Relaxed structures: RbBF4

In RbBF4, one B atom in 6 was replaced by Si, Zn or Ge. All runs used one cell of 36 atoms, in which the atoms and the lattice relaxed.

Zn substituting for B in RbBF4 (Cmcm), 1 in 6, spin-polarized, relaxed in PBEsol:
36
Lattice="0 -0.219 -7.6962 0 7.8677 0.2251 10.7838 0.1095 3.8481" pbc="T T T"
F 0.501 5.897 -6.395
F 3.503 1.512 -5.084
F 4.083 5.495 -4.773
F 1.074 0.661 -4.379
F 8.673 2.935 -4.184
F 5.732 6.897 -3.967
Zn 2.295 1.861 -3.783
Rb 5.999 1.861 -3.783
B 9.497 1.861 -3.783
Rb 1.246 5.795 -3.671
B 4.907 5.795 -3.671
Rb 8.522 5.795 -3.671
F 8.673 0.786 -3.383
F 5.732 4.693 -3.374
F 1.074 3.061 -3.188
F 10.307 2.266 -2.709
F 4.083 6.094 -2.568
F 3.503 2.209 -2.482
F 6.648 2.243 -1.045
F 0.501 5.692 -0.946
F 7.641 6.269 -0.91
F 5.008 0.858 -0.209
F 9.278 4.823 -0.197
F 2.144 7.027 -0.039
Rb 2.263 1.97 0.065
B 5.826 1.97 0.065
Rb 9.316 1.97 0.065
B 1.32 5.904 0.178
Rb 4.915 5.904 0.178
B 8.456 5.904 0.178
F 5.008 3.082 0.339
F 2.144 4.781 0.394
F 9.278 6.986 0.552
F 6.648 1.698 1.175
F 7.641 5.54 1.265
F 10.307 1.675 2.839
